Relaxed structures: Ti2SiGe

Biaxial strain was applied to Ti2SiGe in the (11-20) plane. Positive strain is tensile. The atoms and the rest of the lattice relaxed, so that the only stress is the imposed one.

Ti2SiGe (P-6m2), relaxed in rSCAN (VASP):
{"group": "P-6m2", "cell": {"a": 3.545, "c": 6.398}, "sites": [["Ge", "1b", 0, 0, 0.5], ["Si", "1c", "1/3", "2/3", 0], ["Ti", "2i", "2/3", "1/3", 0.2457]]}

Ti2SiGe (P-6m2), relaxed in LDA (CP2K):
{"group": "P-6m2", "cell": {"a": 3.45, "c": 6.394}, "sites": [["Ge", "1b", 0, 0, 0.5], ["Si", "1c", "1/3", "2/3", 0], ["Ti", "2i", "2/3", "1/3", 0.2453]]}

Ti2SiGe (P-6m2), -2% biaxial strain in the (11-20) plane, relaxed in PBEsol (VASP):
{"group": "Amm2", "cell": {"a": 6.337, "b": 3.594, "c": 5.901}, "sites": [["Ge", "2b", 0.5, 0, 0.8412], ["Si", "2a", 0, 0, 0.1591], ["Ti", "4c", 0.2451, 0, 0.4998]]}

Ti2SiGe (P-6m2), -2% biaxial strain in the (11-20) plane, relaxed in LDA (CP2K):
{"group": "Amm2", "cell": {"a": 6.266, "b": 3.561, "c": 5.856}, "sites": [["Ge", "2b", 0.5, 0, 0.8409], ["Si", "2a", 0, 0, 0.1595], ["Ti", "4c", 0.2457, 0, 0.4998]]}

Ti2SiGe (P-6m2), -1% biaxial strain in the (11-20) plane, relaxed in PBEsol (VASP):
{"group": "Amm2", "cell": {"a": 6.401, "b": 3.532, "c": 5.961}, "sites": [["Ge", "2b", 0.5, 0, 0.8371], ["Si", "2a", 0, 0, 0.1631], ["Ti", "4c", 0.2449, 0, 0.4999]]}

Ti2SiGe (P-6m2), -1% biaxial strain in the (11-20) plane, relaxed in LDA (CP2K):
{"group": "Amm2", "cell": {"a": 6.33, "b": 3.502, "c": 5.915}, "sites": [["Ge", "2b", 0.5, 0, 0.8369], ["Si", "2a", 0, 0, 0.1633], ["Ti", "4c", 0.2455, 0, 0.4999]]}

Ti2SiGe (P-6m2), +1% biaxial strain in the (11-20) plane, relaxed in PBEsol (VASP):
{"group": "Amm2", "cell": {"a": 6.531, "b": 3.417, "c": 6.081}, "sites": [["Ge", "2b", 0.5, 0, 0.1705], ["Si", "2a", 0, 0, 0.8297], ["Ti", "4c", 0.2445, 0, 0.4999]]}

Ti2SiGe (P-6m2), +1% biaxial strain in the (11-20) plane, relaxed in LDA (CP2K):
{"group": "Amm2", "cell": {"a": 6.458, "b": 3.393, "c": 6.035}, "sites": [["Ge", "2b", 0.5, 0, 0.1703], ["Si", "2a", 0, 0, 0.8299], ["Ti", "4c", 0.245, 0, 0.4999]]}

Ti2SiGe (P-6m2), +2% biaxial strain in the (11-20) plane, relaxed in PBEsol (VASP):
{"group": "Amm2", "cell": {"a": 6.595, "b": 3.369, "c": 6.142}, "sites": [["Ge", "2b", 0.5, 0, 0.1734], ["Si", "2a", 0, 0, 0.8269], ["Ti", "4c", 0.2442, 0, 0.4998]]}

Ti2SiGe (P-6m2), +2% biaxial strain in the (11-20) plane, relaxed in rSCAN (VASP):
{"group": "Amm2", "cell": {"a": 6.527, "b": 3.449, "c": 6.263}, "sites": [["Ge", "2b", 0.5, 0, 0.1721], ["Si", "2a", 0, 0, 0.8284], ["Ti", "4c", 0.2446, 0, 0.4997]]}

Ti2SiGe (P-6m2), +2% biaxial strain in the (11-20) plane, relaxed in LDA (CP2K):
{"group": "Amm2", "cell": {"a": 6.522, "b": 3.348, "c": 6.095}, "sites": [["Ge", "2b", 0.5, 0, 0.1731], ["Si", "2a", 0, 0, 0.8272], ["Ti", "4c", 0.2448, 0, 0.4999]]}

Ti2SiGe (P-6m2), +2% biaxial strain in the (11-20) plane, other dimensions held, relaxed in PBEsol (VASP):
{"group": "Amm2", "cell": {"a": 6.595, "b": 3.476, "c": 6.142}, "sites": [["Ge", "2b", 0.5, 0, 0.1693], ["Si", "2a", 0, 0, 0.8309], ["Ti", "4c", 0.2442, 0, 0.4999]]}

Ti2SiGe (P-6m2), +2% biaxial strain in the (11-20) plane, other dimensions held, relaxed in LDA (CP2K):
{"group": "Amm2", "cell": {"a": 6.522, "b": 3.45, "c": 6.095}, "sites": [["Ge", "2b", 0.5, 0, 0.1692], ["Si", "2a", 0, 0, 0.8309], ["Ti", "4c", 0.2448, 0, 0.4999]]}
